Relaxed structures: KAsCO

In KAsCO, every C atom was replaced by Si or Ge. Each began in the structure of KAsCO, and the atoms and the lattice relaxed within its symmetry.

KAsCO (R3m), unstable to distortion according to a learned potential, relaxed in r2SCAN (VASP):
{"group": "R3m", "cell": {"a": 4.928, "c": 15.671}, "sites": [["As", "3a", 0, 0, 0.9181], ["C", "3a", 0, 0, 0.0274], ["K", "3a", 0, 0, 0.4593], ["O", "3a", 0, 0, 0.1051]]}

KAsSiO (R3m), unstable to distortion according to a learned potential, relaxed in PBEsol (VASP):
{"group": "R3m", "cell": {"a": 4.706, "c": 19.743}, "sites": [["As", "3a", 0, 0, 0.0883], ["K", "3a", 0, 0, 0.5148], ["O", "3a", 0, 0, 0.9036], ["Si", "3a", 0, 0, 0.9832]]}

KAsGeO (R3m), unstable to distortion according to a learned potential, relaxed in PBEsol (VASP):
{"group": "R3m", "cell": {"a": 4.712, "c": 20.068}, "sites": [["As", "3a", 0, 0, 0.0899], ["Ge", "3a", 0, 0, 0.9841], ["K", "3a", 0, 0, 0.5158], ["O", "3a", 0, 0, 0.9001]]}
